Computed properties of ReFe4 (I4/mmm)

ReFe4 was built from MoFe4 (I4/mmm) by replacing Mo by W, then replacing W by Re.

How was it computed?
We optimised the atoms and lattice with plane-wave r2SCAN in our DFT code, keeping the symmetry. For comparison we relaxed it with PBEsol (our DFT code) and the machine-learned potential PET-OMat-S.

Computing times, on virtual CPUs of a shared AMD EPYC server
Method | k-points | One run
r2SCAN (our DFT code) | 13×13×13 | 2.2 min on 1 CPU
r2SCAN (VASP) | 13×13×13 | not given
PBEsol (our DFT code) | 13×13×13 | 65 s on 1 CPU
TM (VASP) | 13×13×13 | not given
SCAN (VASP) | 13×13×13 | not given
PET-OMat-S | n/a | under 1 s on 1 CPU
PBEsol+DMFT (w2dynamics) | 14×14×14 | not given
One run is the wall time to compute the 5-atom cell from scratch, at fixed geometry with those k-points, plus any analysis of its bands, orbitals and charges, which differs between methods. DMFT's k-points and times are for primitive cells, which can have fewer atoms, and one run covers its bands and all the iterations of its loop.

r2SCAN tends to overstate a metal's moments. The density of states is a broadened average over interpolated bands, and can be 20% or more from the value at the Fermi level itself. Bulk ReFe4 was computed with parallel spins. At its relaxed geometry under PBEsol, the lower of two antiparallel starts ends about 20 meV per magnetic atom higher, and no other order was tried.

Where are the atoms?
The crystal is tetragonal (I4/mmm). Its primitive cell in fractional coordinates:
a, b, c = 2.885, 2.885, 7.589 Å; α, β, γ = 100.96°, 79.04°, 90°
Fe 0.2012 0.7988 0.5975
Fe 0.7988 0.2012 0.4025
Fe 0.3946 0.6054 0.2108
Fe 0.6054 0.3946 0.7892
Re 0 0 0

What is known of its stability?
At 0 K, r2SCAN finds no imaginary vibration at the zone centre.

What does the calculation predict?
Property | r2SCAN | PBEsol | PET-OMat-S
Formation energy (eV/atom) | 0.016 | 0.024 | 0.017
Spin moment per atom (μB) | 1.96 | 1.76 | n/a
Volume per atom (Å³) | 12.17 | 11.67 | 12.16
Bulk modulus (GPa) | n/a | 242 | 198
Density of states at E_F (states/eV per atom) | 0.46 | 0.78 | n/a

It has no band gap in r2SCAN, and the states at the Fermi level are mainly Fe d and Re d. The hybrid HSE06 in our DFT code has no result, as its electronic state failed the program's own checks. The hybrid HISS in our DFT code has no result, as its electronic state failed the program's own checks. Dynamical mean-field theory (PBEsol+DMFT in w2dynamics; U = 6.6 eV and J = 0.82 eV on Fe d) describes the paramagnet at 600 K. Such results depend on U and J. The paramagnet is a bad metal, in which d electrons of Fe scatter too strongly to form quasiparticles, so it has no mass enhancement. It has unscreened d moments of up to 2.0 μB.